Computed properties of Sc2Zr2Cd (I4/mmm)

This crystal was modelled from Sc2Zr2Ag (I4/mmm) by replacing Ag by Cd.

Method
We optimised the atoms and lattice with plane-wave r2SCAN in our DFT code, keeping the symmetry. For comparison we relaxed it with PBEsol (our DFT code).

Computing times, on virtual CPUs of a shared AMD EPYC server
Method | k-points | One run
r2SCAN (our DFT code) | 11×11×11 | 58 s on 1 CPU
PBEsol (our DFT code) | 11×11×11 | 52 s on 1 CPU
TM (VASP) | 11×11×11 | not given
revTPSS (VASP) | 11×11×11 | not given
HSE06 (our DFT code) | 9×9×9 | 53 s on 8 CPUs
One run is the wall time to compute the 5-atom cell from scratch, at fixed geometry with those k-points, plus any analysis of its bands, orbitals and charges, which differs between methods.

The plasma energy is the unscreened one, from the bands' slopes on the Fermi surface, which was sampled on a fine grid of its own, and not on the k-mesh. It is not the plasmon's energy, which is shifted by transitions between bands. Among metals that have been measured, Drude fits to optical data mostly come within 10% of such values for simple and noble metals. They are up to about 40% lower for transition metals and their compounds, and lower still for strongly correlated ones. The mean over directions is a root mean square, and can be far from the value in any one direction: here the values in the basal plane and along c differ by a factor of up to 1.9. The resistivity is only the part that phonons cause in a perfect, ordered crystal, by the Boltzmann equation with harmonic phonons and no thermal expansion. In tests, half of 74 compounds measured 1.1 to 2 times r2SCAN's value, or 1.2 to 2.1 times PBEsol's, in part from their defects. A quarter measured more, carbides often several times as much, and a few about a third less than was computed. The mean over directions is the inverse of the mean conductivity, and is near a polycrystal's value.

Structure
The crystal is tetragonal, I4/mmm (No. 139), with a = 3.247 Å, c = 21.698 Å. Its sites are Sc 4e (0, 0, 0.4044); Zr 4e (0, 0, 0.1978); Cd 2a (0, 0, 0).

Stability
At 0 K, r2SCAN finds no imaginary vibration in a supercell of 320 atoms.

Properties
Property | r2SCAN | PBEsol
Formation energy (eV/atom) | −0.138 | −0.144
Volume per atom (Å³) | 22.88 | 21.90
Resistivity from phonons at 300 K (mean over directions), in μΩ cm | 71.0 | 60.9
Drude plasma energy (mean over directions), in eV | 3.18 | 3.26

It has no band gap in r2SCAN, and the states at the Fermi level are mainly Zr d and Sc d. It has none in HSE06 either.